Relaxed structures: WSTe

Sheets with different numbers of (010) layers were taken from layered WSTe, stacked as in the bulk. Indices refer to the conventional cell of the ordered crystal (Imm2). Each sheet stands free in vacuum, and its atoms and in-plane lattice relaxed.

WSTe (Imm2), relaxed in r2SCAN+D3(BJ):
{"group": "Imm2", "cell": {"a": 3.348, "b": 27.167, "c": 5.733}, "sites": [["S", "4d", 0, 0.3032, 0.7197], ["S", "4d", 0, 0.4439, 0.2775], ["Te", "4d", 0, 0.0685, 0.2809], ["Te", "4d", 0, 0.1788, 0.722], ["W", "2a", 0, 0, 0.6268], ["W", "2b", 0, 0.5, 0.5992], ["W", "4d", 0, 0.25, 0.3871]]}

WSTe (Imm2), relaxed in rVV10:
{"group": "Imm2", "cell": {"a": 3.404, "b": 27.326, "c": 5.817}, "sites": [["S", "4d", 0, 0.3036, 0.2771], ["S", "4d", 0, 0.4435, 0.7259], ["Te", "4d", 0, 0.0694, 0.7224], ["Te", "4d", 0, 0.1778, 0.2746], ["W", "2a", 0, 0, 0.3763], ["W", "2b", 0, 0.5, 0.404], ["W", "4d", 0, 0.25, 0.6098]]}

A sheet of WSTe (Imm2), 1 layer, relaxed in r2SCAN+D3(BJ):
6
Lattice="3.3542 0 0 0 5.7694 0 0 0 16.7955" pbc="T T F"
Te 0 4.167 6.552
S 1.677 1.307 6.869
W 0 2.167 8.398
W 1.677 5.232 8.398
S 1.677 1.307 9.927
Te 0 4.167 10.243

A sheet of WSTe (Imm2), 1 layer, relaxed in rVV10:
6
Lattice="3.4034 0 0 0 5.8447 0 0 0 16.7955" pbc="T T F"
Te 0 4.222 6.518
S 1.702 1.325 6.845
W 0 2.194 8.398
W 1.702 5.301 8.398
S 1.702 1.325 9.95
Te 0 4.222 10.277

A sheet of WSTe (Imm2), 2 layers, relaxed in r2SCAN+D3(BJ):
12
Lattice="3.3486 0 0 0 5.7398 0 0 0 23.7035" pbc="T T F"
Te 0 4.134 6.554
S 1.674 1.286 6.876
W 0 2.148 8.405
W 1.674 5.184 8.408
S 1.674 1.287 9.93
Te 0 4.136 10.266
Te 0 1.588 13.284
S 1.674 4.469 13.779
W 1.674 0.641 15.22
W 0 3.506 15.221
S 0 1.599 16.665
Te 1.674 4.461 17.154

A sheet of WSTe (Imm2), 2 layers, relaxed in rVV10:
12
Lattice="3.4012 0 0 0 5.8179 0 0 0 23.7035" pbc="T T F"
Te 0 4.219 6.505
S 1.701 1.332 6.838
W 0 2.204 8.389
W 1.701 5.282 8.394
S 1.701 1.334 9.937
Te 0 4.219 10.29
Te 0 1.581 13.259
S 1.701 4.502 13.774
W 1.701 0.623 15.235
W 0 3.526 15.236
S 0 1.593 16.701
Te 1.701 4.493 17.206
